Crystal record: CdBe3Te4 (Pmm2)

This crystal was modelled from CdHg3Te4 (Pmm2; itself made from HgTe by substitution) by replacing Hg by Be.

How was it computed?
Structure relaxed by r2SCAN in our DFT code. Also run on that structure: G0W0@HSE06 (VASP). Relaxed separately: PBEsol (our DFT code).

Computing times, on virtual CPUs of a shared AMD EPYC server
Method | k-points | One run
r2SCAN (our DFT code) | 6×3×5 | 50 s on 1 CPU
PBEsol (our DFT code) | 6×3×5 | 25 s on 1 CPU
v2-sregTM (VASP) | 6×3×5 | not given
HSE06 (our DFT code) | 6×3×5 | 78 s on 2 CPUs
G0W0@HSE06 (VASP) | 3×2×2 | not given
evGW0@r2SCAN (VASP) | 3×2×2 | not given
One run is the wall time to compute the 8-atom cell from scratch, at fixed geometry with those k-points, plus any analysis of its bands, orbitals and charges, which differs between methods.

The G0W0@HSE06 gap is rough, as its basis and k-mesh aren't fully converged. Spin-orbit coupling is left out of the properties listed below, though the crystal holds Te.

Where are the atoms?
The crystal is orthorhombic (Pmm2). Its primitive cell in JSON:
{"lattice_angstrom": [[4.1194, 0.0, 0.0], [0.0, 8.3532, 0.0], [0.0, 0.0, 5.9086]], "species": ["Cd", "Te", "Te", "Te", "Te", "Be", "Be", "Be"], "fractional": [[0.5, 0.5, 0.4956], [0.0, 0.5, 0.8109], [0.5, 0.7752, 0.2319], [0.0, 0.0, 0.7353], [0.5, 0.2248, 0.2319], [0.0, 0.7646, 0.9993], [0.5, 0.0, 0.4957], [0.0, 0.2354, 0.9993]]}

What is known of its stability?
At 0 K, r2SCAN finds no imaginary vibration at the zone centre.

What does the calculation predict?
Property | r2SCAN | G0W0@HSE06 | PBEsol
Band gap (eV) | 2.12 | 2.84 | 1.62
Formation energy (eV/atom) | −0.447 | n/a | −0.321
Volume per atom (Å³) | 25.41 | n/a | 24.66
Bulk modulus (GPa) | n/a | n/a | 54
Harmonic-mean electron mass (m_e) | 0.464 | n/a | 0.481
Shear modulus (GPa) | n/a | n/a | 30

In r2SCAN the gap is direct; the valence edge is mainly Te p. The self-consistent evGW0@r2SCAN in the program VASP gives a band gap of 2.80 eV.